Relaxed structures: AgAlSTe

The S and Te atoms of AgAlSTe were arranged in different patterns on the sites that they share. All patterns used one cell of 16 atoms with 8 of these sites, and the atoms and the lattice relaxed.

AgAlSTe (C2), I212121 order, relaxed in r2SCAN (VASP):
{"group": "C2", "cell": {"a": 8.613, "b": 11.061, "c": 5.894, "beta": 133.17}, "sites": [["Ag", "2a", 0, 0.3473, 0], ["Ag", "2b", 0, 0.1527, 0.5], ["Al", "2a", 0, 0.8612, 0], ["Al", "2b", 0, 0.6389, 0.5], ["S", "4c", 0.1946, 0.75, 0.9446], ["Te", "4c", 0.25, 0.5, 0.5133]]}

AgAlSTe (C2), I212121 order, relaxed in PBEsol (VASP):
{"group": "C2", "cell": {"a": 8.459, "b": 11.15, "c": 5.828, "beta": 133.53}, "sites": [["Ag", "2a", 0, 0.3466, 0], ["Ag", "2b", 0, 0.1534, 0.5], ["Al", "2a", 0, 0.8617, 0], ["Al", "2b", 0, 0.6384, 0.5], ["S", "4c", 0.2036, 0.75, 0.9535], ["Te", "4c", 0.25, 0.5, 0.5063]]}

AgAlSTe (Cc), P1 order with 67% unlike pairs, relaxed in r2SCAN (VASP):
{"group": "Cc", "cell": {"a": 8.54, "b": 8.571, "c": 6.872, "beta": 125.63}, "sites": [["Ag", "4a", 0.2291, 0.3522, 0.252], ["Al", "4a", 0.2671, 0.108, 0.749], ["S", "4a", 0.3619, 0.1005, 0.5008], ["Te", "4a", 0.3919, 0.3649, 0.9982]]}

AgAlSTe (Cc), P1 order with 67% unlike pairs, relaxed in PBEsol (VASP):
{"group": "Cc", "cell": {"a": 8.414, "b": 8.426, "c": 6.876, "beta": 125.25}, "sites": [["Ag", "4a", 0.228, 0.3509, 0.2514], ["Al", "4a", 0.2679, 0.1078, 0.749], ["S", "4a", 0.3656, 0.1049, 0.5009], ["Te", "4a", 0.3884, 0.3685, 0.9987]]}

AgAlSTe (P1), P1 order with 58% unlike pairs, relaxed in PBEsol (VASP):
16
Lattice="2.9857 3.0541 5.6362 -2.9245 -2.9653 5.5537 5.9195 -6.0281 -0.0177" pbc="T T T"
Te 4.517 -6.145 2.727
Te 1.406 -3.021 2.747
Al 5.735 -1.392 4.176
Ag 3.236 -4.368 4.287
Al 0.029 -1.556 4.37
Ag 3.048 1.381 4.406
Te 1.48 -6.033 5.569
S -1.439 -2.824 5.556
S 4.414 -2.635 5.59
S 1.482 -0.288 5.616
Ag 5.856 -4.492 6.633
Al 3.109 -7.605 6.848
Al 2.891 -1.534 6.931
Ag 0.066 -4.16 7.027
Te 4.408 -5.989 8.424
S 1.697 -2.871 8.388

AgAlSTe (C2), C2 order, relaxed in PBEsol (VASP):
{"group": "C2", "cell": {"a": 8.44, "b": 11.102, "c": 8.452, "beta": 91.18}, "sites": [["Ag", "2a", 0, 0.7963, 0], ["Ag", "2b", 0, 0.2197, 0.5], ["Ag", "4c", 0.2123, 0.9949, 0.2206], ["Al", "2a", 0, 0.247, 0], ["Al", "2b", 0, 0.7451, 0.5], ["Al", "4c", 0.25, 0.5005, 0.2273], ["S", "4c", 0.0307, 0.1239, 0.7824], ["S", "4c", 0.2198, 0.3703, 0.0214], ["Te", "4c", 0.0074, 0.6274, 0.7627], ["Te", "4c", 0.2497, 0.879, 0.5063]]}
